Relaxed structures: SrCa2YSe4

One point defect at a time was put into SrCa2YSe4: Ca vacancy (site 2 of 2); Ca-on-Se antisite (next to 3 Ca, 2 Sr and 1 Y). The perfect cell has 32 atoms. Its lattice was held, and the atoms relaxed.

SrCa2YSe4 (P2/m), relaxed in r2SCAN+D3(BJ):
{"group": "P2/m", "cell": {"a": 7.239, "b": 4.17, "c": 7.281, "beta": 109.35}, "sites": [["Ca", "1e", 0.5, 0.5, 0], ["Ca", "1g", 0.5, 0, 0.5], ["Se", "2m", 0.25, 0, 0.7409], ["Se", "2n", 0.256, 0.5, 0.2629], ["Sr", "1a", 0, 0, 0], ["Y", "1f", 0, 0.5, 0.5]]}

A neutral Ca vacancy (site 2 of 2) in SrCa2YSe4 (P2/m), 32-atom cell, relaxed in r2SCAN:
{"group": "C2/m", "cell": {"a": 14.563, "b": 16.777, "c": 8.447, "beta": 125.08}, "sites": [["Ca", "2d", 0, 0.5, 0.5], ["Ca", "4h", 0, 0.2472, 0.5], ["Ca", "8j", 0.2441, 0.1233, 0.9892], ["Se", "4i", 0.2457, 0.5, 0.74], ["Se", "4i", 0.246, 0, 0.7384], ["Se", "8j", 0.0048, 0.3752, 0.2656], ["Se", "8j", 0.0058, 0.1262, 0.2622], ["Se", "8j", 0.2452, 0.2505, 0.7393], ["Sr", "2a", 0, 0, 0], ["Sr", "2b", 0, 0.5, 0], ["Sr", "4g", 0, 0.2506, 0], ["Y", "8j", 0.2448, 0.1232, 0.4987]]}

A neutral Ca vacancy (site 2 of 2) in SrCa2YSe4 (P2/m), 32-atom cell, relaxed in PBEsol:
{"group": "C2/m", "cell": {"a": 14.384, "b": 16.577, "c": 8.346, "beta": 125.08}, "sites": [["Ca", "2d", 0, 0.5, 0.5], ["Ca", "4h", 0, 0.2473, 0.5], ["Ca", "8j", 0.2448, 0.1234, 0.9903], ["Se", "4i", 0.2445, 0, 0.7371], ["Se", "4i", 0.2455, 0.5, 0.7397], ["Se", "8j", 0.0046, 0.375, 0.2651], ["Se", "8j", 0.0057, 0.1251, 0.264], ["Se", "8j", 0.2453, 0.2506, 0.7394], ["Sr", "2a", 0, 0, 0], ["Sr", "2b", 0, 0.5, 0], ["Sr", "4g", 0, 0.2497, 0], ["Y", "8j", 0.2453, 0.1234, 0.4991]]}

A neutral Ca vacancy (site 2 of 2) in SrCa2YSe4 (P2/m), 32-atom cell, relaxed in r2SCAN+D3(BJ):
{"group": "C2/m", "cell": {"a": 14.478, "b": 16.679, "c": 8.395, "beta": 125.09}, "sites": [["Ca", "2d", 0, 0.5, 0.5], ["Ca", "4h", 0, 0.2471, 0.5], ["Ca", "8j", 0.2445, 0.1233, 0.9898], ["Se", "4i", 0.2452, 0, 0.7383], ["Se", "4i", 0.2455, 0.5, 0.7401], ["Se", "8j", 0.0045, 0.3751, 0.2651], ["Se", "8j", 0.0054, 0.1255, 0.2631], ["Se", "8j", 0.2452, 0.2506, 0.7398], ["Sr", "2a", 0, 0, 0], ["Sr", "2b", 0, 0.5, 0], ["Sr", "4g", 0, 0.2501, 0], ["Y", "8j", 0.2449, 0.1232, 0.499]]}

A neutral Ca-on-Se antisite (next to 3 Ca, 2 Sr and 1 Y) in SrCa2YSe4 (P2/m), 32-atom cell, relaxed in r2SCAN:
32
Lattice="4.8578 0 6.9104 -7.2816 8.3886 0.0035 -7.2816 -8.3886 0.0035" pbc="T T T"
Ca -11.011 -2.065 0.045
Ca -3.729 -2.129 0.041
Sr -7.342 0.055 0.061
Sr -7.342 4.139 0.061
Se -2.625 -4.26 1.813
Se -6.139 -2.076 1.796
Se -2.457 -0.001 1.752
Se -9.907 0.066 1.817
Se -6.071 2.097 1.835
Se -2.457 4.195 1.752
Se -6.139 6.27 1.796
Ca -4.727 -6.291 2.127
Y -8.557 -2.098 3.445
Y -1.276 -2.096 3.442
Ca -4.847 -0.009 3.401
Y -1.141 2.097 3.417
Ca -4.847 4.203 3.401
Y -8.492 2.097 3.473
Ca -4.982 -3.809 3.704
Ca -4.982 8.003 3.704
Se -3.799 -6.291 4.949
Se -7.284 -0.058 5.033
Se -3.54 2.097 4.964
Se -7.284 4.252 5.033
Se -3.643 -1.999 5.211
Se -0.073 -0.036 5.182
Se -0.073 4.23 5.182
Se -3.643 6.193 5.211
Ca -5.922 2.097 6.324
Sr -2.418 -8.33 6.903
Sr -2.418 -4.253 6.903
Ca 1.161 2.097 6.897

A neutral Ca-on-Se antisite (next to 3 Ca, 2 Sr and 1 Y) in SrCa2YSe4 (P2/m), 32-atom cell, relaxed in PBEsol:
32
Lattice="4.7987 0 6.8282 -7.1918 8.2883 0.0026 -7.1918 -8.2883 0.0026" pbc="T T T"
Ca -3.683 -2.105 0.04
Ca -10.875 -2.039 0.042
Sr -7.236 0.063 0.066
Sr -7.236 4.081 0.066
Se -2.434 -0.002 1.731
Se -2.434 4.147 1.731
Se -2.595 -4.22 1.787
Se -6.063 -2.058 1.774
Se -9.786 0.075 1.789
Se -5.986 2.072 1.824
Se -6.063 6.203 1.774
Ca -4.761 -6.216 2.076
Y -8.45 -2.078 3.404
Y -1.258 -2.066 3.402
Ca -4.79 -0.01 3.367
Y -8.392 2.072 3.415
Y -1.152 2.072 3.368
Ca -4.79 4.154 3.367
Ca -4.884 -3.749 3.663
Ca -4.884 7.893 3.663
Se -3.751 -6.216 4.879
Se -3.48 2.072 4.898
Se -7.202 -0.037 4.991
Se -7.202 4.182 4.991
Se -0.061 -0.025 5.102
Se -0.061 4.169 5.102
Se -3.59 -1.952 5.159
Se -3.59 6.096 5.159
Ca -5.799 2.072 6.276
Sr -2.414 -8.253 6.806
Sr -2.414 -4.18 6.806
Ca 1.148 2.072 6.815

A neutral Ca-on-Se antisite (next to 3 Ca, 2 Sr and 1 Y) in SrCa2YSe4 (P2/m), 32-atom cell, relaxed in r2SCAN+D3(BJ):
32
Lattice="4.8298 0 6.8671 -7.2392 8.3394 0.0032 -7.2392 -8.3394 0.0032" pbc="T T T"
Ca -10.946 -2.054 0.041
Ca -3.707 -2.116 0.038
Sr -7.299 0.056 0.061
Sr -7.299 4.113 0.061
Se -2.447 -0.001 1.738
Se -2.447 4.171 1.738
Se -2.612 -4.236 1.797
Se -6.102 -2.065 1.782
Se -9.851 0.067 1.8
Se -6.031 2.085 1.825
Se -6.102 6.235 1.782
Ca -4.715 -6.255 2.105
Y -8.509 -2.086 3.423
Y -1.269 -2.084 3.42
Ca -4.819 -0.011 3.383
Y -8.441 2.085 3.449
Y -1.132 2.085 3.391
Ca -4.819 4.18 3.383
Ca -4.948 -3.793 3.675
Ca -4.948 7.963 3.675
Se -3.778 -6.255 4.919
Se -3.517 2.085 4.931
Se -7.24 -0.054 5.009
Se -7.24 4.224 5.009
Se -0.07 -0.034 5.15
Se -0.07 4.204 5.15
Se -3.624 -1.988 5.181
Se -3.624 6.158 5.181
Ca -5.875 2.085 6.303
Sr -2.406 -8.28 6.859
Sr -2.406 -4.229 6.859
Ca 1.153 2.085 6.854
